Relaxed structures: Cu2InAlO4

In Cu2InAlO4, every In atom was replaced by Sc or Ga. Each began in the structure of Cu2InAlO4, and the atoms and the lattice relaxed within its symmetry.

Cu2GaAlO4 (P2/m), held on the lattice of Cu2InAlO4, relaxed in PBE (VASP):
{"group": "P2/m", "cell": {"a": 5.475, "b": 3.103, "c": 6.043, "beta": 108.11}, "sites": [["Al", "1g", 0.5, 0, 0.5], ["Cu", "1a", 0, 0, 0], ["Cu", "1e", 0.5, 0.5, 0], ["Ga", "1f", 0, 0.5, 0.5], ["O", "2m", 0.1195, 0, 0.3318], ["O", "2n", 0.4039, 0.5, 0.6692]]}
